Relaxed structures: Mo2CrRuN4

In Mo2CrRuN4, every Mo atom was replaced by Ti, V or W. Each began in the structure of Mo2CrRuN4, and the atoms and the lattice relaxed within its symmetry.

Mo2CrRuN4 (P3m1), relaxed in r2SCAN (VASP):
{"group": "P3m1", "cell": {"a": 2.812, "c": 11.113}, "sites": [["Cr", "1a", 0, 0, 0.2511], ["Mo", "1a", 0, 0, 0.008], ["Mo", "1a", 0, 0, 0.7491], ["N", "1b", "1/3", "2/3", 0.1388], ["N", "1b", "1/3", "2/3", 0.3639], ["N", "1c", "2/3", "1/3", 0.6318], ["N", "1c", "2/3", "1/3", 0.8729], ["Ru", "1a", 0, 0, 0.4844]]}

Mo2CrRuN4 (P3m1), relaxed in PBEsol (VASP):
{"group": "P3m1", "cell": {"a": 2.789, "c": 11.038}, "sites": [["Cr", "1a", 0, 0, 0.2515], ["Mo", "1a", 0, 0, 0.0079], ["Mo", "1a", 0, 0, 0.7491], ["N", "1b", "1/3", "2/3", 0.1383], ["N", "1b", "1/3", "2/3", 0.3622], ["N", "1c", "2/3", "1/3", 0.6305], ["N", "1c", "2/3", "1/3", 0.8741], ["Ru", "1a", 0, 0, 0.4865]]}

Ti2CrRuN4 (P3m1), relaxed in PBEsol (VASP):
{"group": "P3m1", "cell": {"a": 2.812, "c": 10.605}, "sites": [["Cr", "1a", 0, 0, 0.2491], ["N", "1b", "1/3", "2/3", 0.1337], ["N", "1b", "1/3", "2/3", 0.3646], ["N", "1c", "2/3", "1/3", 0.6307], ["N", "1c", "2/3", "1/3", 0.8789], ["Ru", "1a", 0, 0, 0.4945], ["Ti", "1a", 0, 0, 0.0022], ["Ti", "1a", 0, 0, 0.7464]]}

V2CrRuN4 (P3m1), relaxed in PBEsol (VASP):
{"group": "P3m1", "cell": {"a": 2.726, "c": 10.583}, "sites": [["Cr", "1a", 0, 0, 0.2452], ["N", "1b", "1/3", "2/3", 0.1262], ["N", "1b", "1/3", "2/3", 0.3598], ["N", "1c", "2/3", "1/3", 0.6385], ["N", "1c", "2/3", "1/3", 0.8772], ["Ru", "1a", 0, 0, 0.4985], ["V", "1a", 0, 0, 0.0016], ["V", "1a", 0, 0, 0.753]]}

W2CrRuN4 (P3m1), relaxed in PBEsol (VASP):
{"group": "P3m1", "cell": {"a": 2.797, "c": 11.161}, "sites": [["Cr", "1a", 0, 0, 0.2524], ["N", "1b", "1/3", "2/3", 0.1385], ["N", "1b", "1/3", "2/3", 0.3628], ["N", "1c", "2/3", "1/3", 0.6325], ["N", "1c", "2/3", "1/3", 0.8732], ["Ru", "1a", 0, 0, 0.4825], ["W", "1a", 0, 0, 0.0093], ["W", "1a", 0, 0, 0.7488]]}

Ti2CrRuN4 (P3m1), held on the lattice of Mo2CrRuN4, relaxed in r2SCAN (VASP):
{"group": "P3m1", "cell": {"a": 2.812, "c": 11.114}, "sites": [["Cr", "1a", 0, 0, 0.2468], ["N", "1b", "1/3", "2/3", 0.1316], ["N", "1b", "1/3", "2/3", 0.3532], ["N", "1c", "2/3", "1/3", 0.6197], ["N", "1c", "2/3", "1/3", 0.8808], ["Ru", "1a", 0, 0, 0.5072], ["Ti", "1a", 0, 0, 0.0044], ["Ti", "1a", 0, 0, 0.7562]]}

Ti2CrRuN4 (P3m1), held on the lattice of Mo2CrRuN4, relaxed in PBEsol (VASP):
{"group": "P3m1", "cell": {"a": 2.789, "c": 11.038}, "sites": [["Cr", "1a", 0, 0, 0.2479], ["N", "1b", "1/3", "2/3", 0.134], ["N", "1b", "1/3", "2/3", 0.3552], ["N", "1c", "2/3", "1/3", 0.6207], ["N", "1c", "2/3", "1/3", 0.8789], ["Ru", "1a", 0, 0, 0.5052], ["Ti", "1a", 0, 0, 0.0037], ["Ti", "1a", 0, 0, 0.7545]]}
